Trigonal Ga3PNSb from first principles

This crystal was derived from In3PAsSb (P3m1; itself made from InAs by substitution) by replacing In by Ga, then replacing As by N.

Structure relaxed by PBEsol in the program VASP. Relaxed separately: the machine-learned potential PET-OMAD-S.

Computing times, on virtual CPUs of a shared server
Method | k-points | One run
PBEsol (VASP) | 11×11×4 | 2.1 min on 1 CPU
PET-OMAD-S | n/a | under 1 s on 1 CPU
One run is the wall time to compute the 6-atom cell from scratch, at fixed geometry with those k-points, plus any analysis of its bands, orbitals and charges, which differs between methods.

The density of states is a broadened average over interpolated bands, and can be 20% or more from the value at the Fermi level itself. The formation energy's elemental references include orthorhombic P.

The crystal is trigonal (P3m1). Its primitive cell in JSON:
{"lattice_angstrom": [[3.7551, 0.0, 0.0], [-1.8776, 3.252, 0.0], [0.0, 0.0, 9.613]], "species": ["P", "N", "Ga", "Ga", "Ga", "Sb"], "fractional": [[0.0, 0.0, 0.9754], [0.6667, 0.3333, 0.6824], [0.6667, 0.3333, 0.8852], [0.3333, 0.6667, 0.6373], [0.0, 0.0, 0.2153], [0.3333, 0.6667, 0.3544]]}

Formation energy (eV/atom): PBEsol gives −0.020, PET-OMAD-S gives −0.029
Volume per atom (Å³): PBEsol gives 19.57, PET-OMAD-S gives 19.41
Bulk modulus (GPa): PET-OMAD-S gives 76
Density of states at E_F (states/eV per atom): PBEsol gives 0.19
Highest phonon at Γ (cm⁻¹): PET-OMAD-S gives 543

It has no band gap in PBEsol, and the states at the Fermi level are mainly Sb p, Ga p and Ga s. With 14×14×5 k-points in place of 11×11×4, PBEsol gives a density of states at E_F of 0.15 states/eV per atom.

At 0 K, local-orbital PBE in the program SIESTA finds no imaginary vibration at the zone centre.